Relaxed structures: LaScNb2O8

In LaScNb2O8, a fraction x of the Nb atoms was replaced by Ta. Every composition used one cell of 12 atoms with 2 of these sites, and the atoms and the lattice relaxed.

LaScTa2O8 (C2), relaxed in LDA:
{"group": "C2", "cell": {"a": 6.872, "b": 10.791, "c": 4.987, "beta": 129.62}, "sites": [["La", "2a", 0, 0.3668, 0], ["O", "4c", 0.136, 0.784, 0.8829], ["O", "4c", 0.1789, 0.2057, 0.4373], ["O", "4c", 0.2354, 0.0345, 0.9768], ["O", "4c", 0.2386, 0.9725, 0.4599], ["Sc", "2b", 0, 0.6398, 0.5], ["Ta", "2a", 0, 0.9022, 0], ["Ta", "2b", 0, 0.0979, 0.5]]}
